Crystal record: VTa2Se4 (C2/m)

VTa2Se4 was built from TiTa2Se4 (C2/m) by replacing Ti by Hf, then replacing Hf by V.

Method
The geometry is from PBEsol (VASP, 500 eV cutoff) under symmetry constraints. Single-point runs followed with r2SCAN (VASP). Values from the machine-learned potential PET-OMat-S follow a separate relaxation.

Computing times, on virtual CPUs of a shared AMD EPYC server
Method | k-points | One run
PBEsol (VASP) | 12×7×12 | not given
r2SCAN (VASP) | 12×7×12 | not given
PET-OMat-S | n/a | under 1 s on 1 CPU
PBEsol+DMFT (w2dynamics) | 10×6×10 | 13 min on 8 CPUs
One run is the wall time to compute the 7-atom cell from scratch, at fixed geometry with those k-points, plus any analysis of its bands, orbitals and charges, which differs between methods. DMFT's k-points and times are for primitive cells, which can have fewer atoms, and one run covers its bands and all the iterations of its loop.

The density of states is a broadened average over interpolated bands, and can be 20% or more from the value at the Fermi level itself. The spins were started parallel, and another order may lie lower.

Structure
Monoclinic, C2/m (No. 12), with a = 13.559 Å, b = 3.428 Å, c = 6.260 Å, β = 115.4°
V 2a (0, 0, 0)
Se 4i (0.0979, 0, 0.443), 4i (0.3631, 0, 0.027)
Ta 4i (0.2565, 0, 0.321)

Stability
At 0 K, PET-OMat-S finds no imaginary vibration in a supercell of 56 atoms.

Properties
Formation energy (eV/atom): PBEsol gives −0.767, PET-OMat-S gives −0.734
Spin moment per atom (μB): PBEsol gives 0.31, r2SCAN gives 0.33
Volume per atom (Å³): PBEsol gives 18.78, PET-OMat-S gives 19.59
Bulk modulus (GPa): PET-OMat-S gives 80
Density of states at E_F (states/eV per atom): PBEsol gives 0.47, r2SCAN gives 0.39

It has no band gap in PBEsol, and the states at the Fermi level are mainly Ta d and V d. Dynamical mean-field theory (PBEsol+DMFT in w2dynamics; U = 4.9 eV and J = 0.64 eV on V d; a static U of 3 eV on Se p) describes the paramagnet at 600 K. Such results depend on U and J, and some true Mott insulators stay metals. The paramagnet is a bad metal, in which d electrons of V scatter too strongly to form quasiparticles, so it has no mass enhancement. It has unscreened d moments of up to 2.6 μB.